Relaxed structures: In2AlN3

In In2AlN3, every In atom was replaced by Sc, Ga or As. Each began in the structure of In2AlN3, and the atoms and the lattice relaxed within its symmetry.

In2AlN3 (Cm), relaxed in PBEsol (VASP):
{"group": "Cm", "cell": {"a": 12.509, "b": 3.377, "c": 8.066, "beta": 105.33}, "sites": [["Al", "2a", 0.059, 0, 0.6156], ["Al", "2a", 0.2204, 0.5, 0.9362], ["In", "2a", 0.1159, 0, 0.219], ["In", "2a", 0.2741, 0.5, 0.5627], ["In", "2a", 0.3899, 0, 0.2791], ["In", "2a", 0.446, 0, 0.881], ["N", "2a", 0.0153, 0.5, 0.1484], ["N", "2a", 0.081, 0.5, 0.7519], ["N", "2a", 0.1691, 0, 0.4927], ["N", "2a", 0.2353, 0, 0.0672], ["N", "2a", 0.3391, 0.5, 0.8325], ["N", "2a", 0.4148, 0.5, 0.4536]]}

Ga2AlN3 (Cm), relaxed in PBEsol (VASP):
{"group": "Cm", "cell": {"a": 11.62, "b": 3.158, "c": 7.494, "beta": 105.08}, "sites": [["Al", "2a", 0.056, 0, 0.6125], ["Al", "2a", 0.2218, 0.5, 0.9434], ["Ga", "2a", 0.1127, 0, 0.2215], ["Ga", "2a", 0.2772, 0.5, 0.5562], ["Ga", "2a", 0.3894, 0, 0.2774], ["Ga", "2a", 0.4451, 0, 0.8868], ["N", "2a", 0.0158, 0.5, 0.1507], ["N", "2a", 0.0733, 0.5, 0.7597], ["N", "2a", 0.1788, 0, 0.4871], ["N", "2a", 0.2372, 0, 0.0894], ["N", "2a", 0.3462, 0.5, 0.8214], ["N", "2a", 0.4065, 0.5, 0.434]]}

Sc2AlN3 (Cm), held on the lattice of In2AlN3, relaxed in PBEsol (VASP):
{"group": "Cm", "cell": {"a": 12.508, "b": 3.377, "c": 8.065, "beta": 105.33}, "sites": [["Al", "2a", 0.0596, 0, 0.6124], ["Al", "2a", 0.221, 0.5, 0.9367], ["N", "2a", 0.0143, 0.5, 0.1499], ["N", "2a", 0.081, 0.5, 0.7519], ["N", "2a", 0.1752, 0, 0.4872], ["N", "2a", 0.2358, 0, 0.0758], ["N", "2a", 0.3436, 0.5, 0.8281], ["N", "2a", 0.4122, 0.5, 0.4456], ["Sc", "2a", 0.1111, 0, 0.2193], ["Sc", "2a", 0.2727, 0.5, 0.5648], ["Sc", "2a", 0.3897, 0, 0.2814], ["Sc", "2a", 0.4439, 0, 0.8868]]}
